Relaxed structures: CdTe

In CdTe, one Te atom in 18 was replaced by Cl, As or Br. All runs used one cell of 36 atoms, in which the atoms and the lattice relaxed.

Cl substituting for Te in CdTe (P63mc), 1 in 18, relaxed in PBE:
{"group": "R3m", "cell": {"a": 14.086, "c": 22.867}, "sites": [["Cd", "3a", 0, 0, 0.2788], ["Cd", "3a", 0, 0, 0.6111], ["Cd", "3a", 0, 0, 0.9404], ["Cd", "9b", 0.1085, 0.5542, 0.7767], ["Cd", "9b", 0.1102, 0.2203, 0.7799], ["Cd", "9b", 0.1105, 0.5552, 0.11], ["Cd", "18c", 0.003, 0.3353, 0.2774], ["Cl", "3a", 0, 0, 0.0683], ["Te", "3a", 0, 0, 0.4035], ["Te", "3a", 0, 0, 0.7373], ["Te", "9b", 0.11, 0.555, 0.5727], ["Te", "9b", 0.1101, 0.2202, 0.2356], ["Te", "9b", 0.1106, 0.2212, 0.5691], ["Te", "18c", 0.0004, 0.3358, 0.4032]]}

As substituting for Te in CdTe (P63mc), 1 in 18, relaxed in PBE:
{"group": "R3m", "cell": {"a": 13.954, "c": 22.916}, "sites": [["As", "3a", 0, 0, 0.0694], ["Cd", "3a", 0, 0, 0.2781], ["Cd", "3a", 0, 0, 0.6108], ["Cd", "3a", 0, 0, 0.955], ["Cd", "9b", 0.1022, 0.2044, 0.1084], ["Cd", "9b", 0.1103, 0.5551, 0.1115], ["Cd", "9b", 0.1103, 0.5552, 0.4443], ["Cd", "18c", 0.002, 0.334, 0.9449], ["Te", "3a", 0, 0, 0.4031], ["Te", "3a", 0, 0, 0.7358], ["Te", "9b", 0.1095, 0.2191, 0.9029], ["Te", "9b", 0.1102, 0.5551, 0.2364], ["Te", "9b", 0.1109, 0.2218, 0.2347], ["Te", "18c", 0.0014, 0.3361, 0.7365]]}

Br substituting for Te in CdTe (P63mc), 1 in 18, relaxed in PBE:
{"group": "R3m", "cell": {"a": 14.119, "c": 22.895}, "sites": [["Br", "3a", 0, 0, 0.4026], ["Cd", "3a", 0, 0, 0.2694], ["Cd", "3a", 0, 0, 0.6117], ["Cd", "3a", 0, 0, 0.9447], ["Cd", "9b", 0.1025, 0.5513, 0.1114], ["Cd", "9b", 0.1104, 0.2207, 0.1128], ["Cd", "9b", 0.1109, 0.5554, 0.4434], ["Cd", "18c", 0.0029, 0.3356, 0.6107], ["Te", "3a", 0, 0, 0.0709], ["Te", "3a", 0, 0, 0.7367], ["Te", "9b", 0.1089, 0.5544, 0.9054], ["Te", "9b", 0.1105, 0.221, 0.9026], ["Te", "9b", 0.1105, 0.221, 0.5697], ["Te", "18c", 0.0011, 0.332, 0.0699]]}
